Relaxed structures from a DFT study of interstitial H in AlP (F-43m)

They can include metastable forms, forms that only their symmetry keeps from distorting, and reference structures, such as a clean host or a free molecule. Many lattices were held, and may come from another functional.

A supercell with the defect (32 Al, 1 H and 32 P atoms, charge +1), relaxed in r2SCAN:
65
Lattice="0 10.945 0 -10.945 0 0 0 0 10.945" pbc="T T T"
Al -5.475 0.005 0.004
Al -2.775 2.776 0.01
Al -5.464 5.465 0.005
Al -0.004 5.476 0.004
Al -8.132 8.133 0.042
Al -0.317 0.317 0.318
P -9.554 1.412 1.413
P -4.11 1.372 1.372
P -6.843 4.103 1.368
P -1.373 4.11 1.373
P -9.584 6.841 1.374
P -4.105 6.842 1.368
P -6.842 9.583 1.374
P -1.413 9.553 1.413
Al -5.477 2.742 2.74
Al -8.205 5.472 2.736
Al -2.741 5.478 2.74
Al -5.471 8.206 2.736
Al -2.774 0.01 2.774
Al -0.009 2.775 2.774
Al -10.929 8.207 2.76
Al -8.206 10.93 2.76
P -6.842 1.368 4.105
P -1.372 1.371 4.11
P -9.568 4.112 4.113
P -4.104 4.103 4.104
P -6.835 6.834 4.098
P -1.369 6.841 4.105
P -9.58 9.579 4.119
P -4.113 9.567 4.113
Al -5.462 0.007 5.462
Al -0.004 0.005 5.475
Al -8.205 2.738 5.472
Al -2.74 2.741 5.476
Al -5.469 5.47 5.469
Al -0.006 5.462 5.462
Al -8.2 8.2 5.457
Al -2.737 8.206 5.472
P -9.583 1.373 6.842
P -4.104 1.368 6.843
P -6.836 4.098 6.836
P -1.368 4.103 6.843
P -9.561 6.811 6.811
P -4.098 6.835 6.836
P -6.811 9.559 6.811
P -1.374 9.583 6.842
Al -8.128 0.041 8.127
Al -0.041 8.13 8.128
Al -5.471 2.738 8.205
Al -10.929 2.76 8.207
Al -8.2 5.459 8.199
Al -2.737 5.472 8.205
Al -5.458 8.201 8.199
Al -2.76 10.93 8.207
P -9.372 9.371 9.369
P -6.842 1.372 9.583
P -1.413 1.412 9.556
P -9.58 4.118 9.58
P -4.114 4.114 9.568
P -6.815 6.814 9.561
P -1.374 6.841 9.583
P -4.12 9.579 9.58
H -10.199 10.207 10.169
Al -8.207 2.76 10.928
Al -2.76 8.207 10.928

A supercell with the defect (108 Al, 1 H and 108 P atoms, charge +1), relaxed in r2SCAN:
217
Lattice="0 16.4175 0 -16.4175 0 0 0 0 16.4175" pbc="T T T"
Al -10.934 -0.001 -0.001
Al -5.486 0.006 0.005
Al -8.21 2.74 0.001
Al -2.784 2.784 0.01
Al -10.942 5.477 0
Al -5.484 5.485 0.005
Al -0.005 5.487 0.005
Al -13.678 8.208 0.001
Al -8.204 8.205 0.002
Al -2.74 8.211 0.001
Al -10.921 10.921 0.003
Al -5.475 10.943 0
Al 0.001 10.934 -0.001
Al -13.595 13.594 0.039
Al -8.208 13.679 0.001
Al -0.321 0.324 0.321
P -15.027 1.417 1.416
P -9.577 1.369 1.368
P -4.113 1.374 1.373
P -12.313 4.106 1.369
P -6.845 4.108 1.37
P -1.373 4.113 1.373
P -15.05 6.845 1.371
P -9.577 6.842 1.369
P -4.108 6.845 1.37
P -12.313 9.577 1.369
P -6.841 9.578 1.369
P -1.369 9.577 1.368
P -15.055 12.31 1.371
P -9.577 12.313 1.369
P -4.105 12.314 1.369
P -6.845 15.05 1.371
P -1.416 15.03 1.416
P -12.311 15.054 1.371
Al -8.21 0.002 2.739
Al -10.943 2.737 2.736
Al -5.483 2.745 2.745
Al -13.678 5.481 2.737
Al -8.212 5.475 2.739
Al -2.745 5.483 2.744
Al -10.943 8.209 2.738
Al -5.475 8.212 2.739
Al -0.001 8.211 2.74
Al -13.678 10.939 2.744
Al -8.208 10.944 2.738
Al -2.737 10.944 2.736
Al -10.939 13.678 2.744
Al -5.48 13.679 2.737
Al -2.784 0.012 2.784
Al -0.011 2.784 2.783
Al -16.401 13.678 2.762
Al -13.677 16.4 2.762
P -12.314 1.369 4.104
P -6.845 1.37 4.107
P -1.373 1.374 4.113
P -15.041 4.126 4.125
P -9.579 4.104 4.104
P -4.108 4.108 4.108
P -12.311 6.842 4.105
P -6.842 6.842 4.105
P -1.37 6.845 4.107
P -15.051 9.577 4.107
P -9.576 9.576 4.103
P -4.105 9.58 4.104
P -12.313 12.314 4.105
P -6.842 12.311 4.105
P -1.369 12.314 4.105
P -4.126 15.041 4.126
P -15.051 15.051 4.122
P -9.577 15.051 4.106
Al -10.943 0 5.475
Al -5.485 0.006 5.485
Al -0.005 0.006 5.486
Al -13.678 2.737 5.48
Al -8.212 2.74 5.475
Al -2.745 2.745 5.483
Al -10.944 5.473 5.473
Al -5.476 5.476 5.476
Al -0.005 5.485 5.484
Al -13.68 8.208 5.472
Al -8.209 8.209 5.473
Al -2.74 8.212 5.475
Al -10.942 10.942 5.472
Al -5.473 10.945 5.473
Al 0 10.943 5.475
Al -13.675 13.676 5.483
Al -8.208 13.68 5.472
Al -2.737 13.679 5.48
P -15.05 1.371 6.844
P -9.578 1.369 6.841
P -4.108 1.37 6.845
P -12.311 4.104 6.841
P -6.842 4.105 6.841
P -1.37 4.108 6.845
P -15.047 6.843 6.842
P -9.576 6.839 6.839
P -4.105 6.842 6.841
P -12.31 9.574 6.837
P -6.839 9.576 6.839
P -1.369 9.578 6.841
P -15.05 12.311 6.842
P -9.574 12.31 6.837
P -4.105 12.311 6.842
P -6.844 15.047 6.844
P -1.371 15.05 6.844
P -12.311 15.05 6.842
Al -13.679 0.002 8.208
Al -8.206 0.002 8.206
Al -2.74 0.002 8.21
Al -10.943 2.738 8.208
Al -5.475 2.74 8.211
Al -0.001 2.74 8.21
Al -13.679 5.473 8.207
Al -8.209 5.473 8.208
Al -2.74 5.475 8.211
Al -10.942 8.207 8.206
Al -5.473 8.209 8.208
Al -0.002 8.205 8.204
Al -13.678 10.939 8.202
Al -8.206 10.943 8.206
Al -2.738 10.944 8.208
Al -10.939 13.679 8.202
Al -5.473 13.68 8.208
Al -0.001 13.679 8.208
P -12.313 1.369 9.577
P -6.841 1.369 9.578
P -1.368 1.369 9.577
P -15.051 4.107 9.576
P -9.576 4.103 9.576
P -4.104 4.104 9.579
P -12.31 6.837 9.573
P -6.839 6.839 9.575
P -1.369 6.842 9.577
P -15.045 9.565 9.565
P -9.573 9.573 9.573
P -4.104 9.576 9.576
P -12.305 12.305 9.566
P -6.837 12.31 9.574
P -1.369 12.313 9.577
P -15.048 15.048 9.574
P -9.567 15.045 9.567
P -4.107 15.051 9.576
Al -10.924 0.003 10.924
Al -5.475 0 10.943
Al 0.001 -0.001 10.934
Al -13.678 2.746 10.938
Al -8.209 2.738 10.943
Al -2.736 2.737 10.943
Al -10.941 5.472 10.941
Al -5.473 5.473 10.944
Al 0 5.477 10.942
Al -13.678 8.203 10.938
Al -8.206 8.207 10.942
Al -2.738 8.209 10.943
Al -10.939 10.939 10.939
Al -5.472 10.942 10.942
Al -0.003 10.921 10.92
Al -13.673 13.673 10.921
Al -8.203 13.679 10.938
Al -2.744 13.678 10.938
P -15.055 1.373 12.31
P -9.577 1.369 12.313
P -4.105 1.369 12.313
P -12.313 4.106 12.313
P -6.841 4.104 12.311
P -1.37 4.106 12.313
P -15.05 6.843 12.311
P -9.573 6.837 12.31
P -4.105 6.842 12.311
P -12.304 9.566 12.304
P -6.837 9.574 12.31
P -1.369 9.577 12.312
P -15.03 12.275 12.275
P -9.566 12.305 12.305
P -4.106 12.314 12.313
P -12.282 15.031 12.282
P -6.842 15.05 12.311
P -1.371 15.054 12.311
Al -13.601 0.045 13.6
Al -0.039 13.594 13.595
Al -8.208 0.002 13.678
Al -10.938 2.746 13.678
Al -5.48 2.737 13.678
Al -16.401 2.765 13.677
Al -13.675 5.484 13.675
Al -8.207 5.473 13.679
Al -2.737 5.481 13.678
Al -10.938 8.203 13.678
Al -5.473 8.208 13.679
Al -0.001 8.208 13.678
Al -13.672 10.92 13.672
Al -8.203 10.939 13.678
Al -2.744 10.939 13.678
Al -10.921 13.674 13.673
Al -5.483 13.676 13.675
Al -2.762 16.4 13.677
P -14.842 14.839 14.841
P -6.844 1.371 15.05
P -1.416 1.417 15.027
P -4.125 4.126 15.04
P -12.311 6.843 15.05
P -6.843 6.843 15.047
P -1.371 6.845 15.049
P -15.048 9.574 15.048
P -9.565 9.565 15.044
P -12.276 12.276 15.03
P -6.842 12.311 15.05
P -9.574 15.049 15.048
P -12.31 1.373 15.055
P -15.051 4.123 15.051
P -9.576 4.107 15.05
P -4.107 9.577 15.051
P -1.371 12.31 15.055
P -4.122 15.051 15.051
H -15.683 15.623 15.68
Al -13.677 2.765 16.4
Al -2.763 13.678 16.4

A supercell with the defect (32 Al, 1 H and 32 P atoms, charge +1), relaxed in HSE06 with r2SCAN's correction to the forces for the k-mesh:
65
Lattice="0 10.9393 0 -10.9393 0 0 0 0 10.9393" pbc="T T T"
Al -5.473 0.004 0.004
Al -2.776 2.774 0.01
Al -5.468 5.462 0.005
Al -0.005 5.471 0.005
Al -8.134 8.138 0.049
Al -0.329 0.308 0.329
P -9.555 1.408 1.415
P -4.107 1.368 1.372
P -6.842 4.095 1.365
P -1.373 4.106 1.373
P -9.579 6.834 1.375
P -4.107 6.833 1.369
P -1.415 9.533 1.414
P -6.838 9.58 1.378
Al -5.474 2.737 2.738
Al -8.201 5.464 2.734
Al -2.741 5.472 2.74
Al -5.47 8.2 2.737
Al -2.771 0.005 2.77
Al -0.01 2.774 2.775
Al -10.923 8.196 2.763
Al -8.204 10.924 2.762
P -6.84 1.367 4.104
P -1.372 1.367 4.107
P -9.564 4.111 4.116
P -4.104 4.098 4.103
P -6.834 6.826 4.095
P -1.37 6.833 4.106
P -9.576 9.57 4.119
P -4.109 9.559 4.108
Al -5.453 0.007 5.452
Al -0.004 0.004 5.472
Al -8.202 2.735 5.471
Al -2.739 2.737 5.473
Al -5.468 5.464 5.467
Al -0.006 5.461 5.467
Al -8.196 8.192 5.454
Al -2.737 8.199 5.47
P -9.575 1.365 6.84
P -4.104 1.367 6.839
P -6.835 4.096 6.835
P -1.366 4.095 6.842
P -9.56 6.815 6.818
P -4.096 6.826 6.833
P -6.794 9.547 6.793
P -1.378 9.58 6.837
Al -8.108 0.027 8.107
Al -0.049 8.138 8.133
Al -5.472 2.735 8.202
Al -10.922 2.751 8.205
Al -8.2 5.457 8.198
Al -2.735 5.464 8.201
Al -5.456 8.192 8.195
Al -2.763 10.924 8.204
P -9.367 9.381 9.366
P -6.84 1.365 9.575
P -1.417 1.408 9.554
P -9.577 4.113 9.576
P -4.117 4.112 9.564
P -6.82 6.815 9.559
P -1.375 6.834 9.578
P -4.12 9.57 9.575
H -10.104 10.349 10.099
Al -8.206 2.751 10.921
Al -2.764 8.195 10.922

A supercell with the defect (32 Al, 1 H and 32 P atoms, charge +1), relaxed in PBEsol with r2SCAN's correction to the forces for the k-mesh:
65
Lattice="0 10.9427 0 -10.9427 0 0 0 0 10.9427" pbc="T T T"
Al -5.471 0.006 0.007
Al -2.774 2.775 0.015
Al -5.482 5.478 0.004
Al -0.005 5.471 0.007
Al -8.169 8.174 0.075
Al -0.296 0.278 0.334
P -9.538 1.403 1.419
P -4.105 1.367 1.376
P -6.84 4.096 1.366
P -1.37 4.105 1.377
P -9.589 6.833 1.387
P -4.106 6.834 1.369
P -1.412 9.521 1.421
P -6.834 9.591 1.39
Al -5.471 2.739 2.742
Al -8.201 5.464 2.737
Al -2.741 5.471 2.743
Al -5.467 8.2 2.739
Al -2.764 0.002 2.769
Al -0.004 2.765 2.77
Al -10.929 8.191 2.779
Al -8.198 10.93 2.779
P -6.834 1.374 4.116
P -1.368 1.365 4.107
P -9.564 4.106 4.114
P -4.102 4.098 4.109
P -6.831 6.826 4.097
P -1.376 6.83 4.119
P -9.576 9.572 4.126
P -4.105 9.56 4.111
Al -5.445 0.009 5.458
Al -0.002 0.003 5.477
Al -8.202 2.74 5.481
Al -2.735 2.734 5.476
Al -0.007 5.449 5.466
Al -5.467 5.465 5.473
Al -8.194 8.191 5.457
Al -2.74 8.202 5.48
P -9.577 1.367 6.844
P -4.096 1.366 6.848
P -6.833 4.1 6.846
P -1.365 4.089 6.849
P -9.556 6.8 6.808
P -4.099 6.827 6.845
P -6.789 9.547 6.793
P -1.375 9.581 6.843
Al -8.104 0.027 8.104
Al -0.039 8.124 8.12
Al -10.923 2.748 8.216
Al -5.467 2.736 8.208
Al -8.201 5.462 8.208
Al -2.734 5.462 8.207
Al -5.46 8.196 8.206
Al -2.754 10.926 8.216
P -9.391 9.399 9.356
P -6.837 1.364 9.577
P -1.408 1.403 9.572
P -9.577 4.114 9.584
P -4.122 4.119 9.574
P -6.85 6.847 9.576
P -1.37 6.833 9.579
P -4.119 9.573 9.583
H -10.274 10.425 9.865
Al -8.201 2.751 10.923
Al -2.76 8.193 10.923
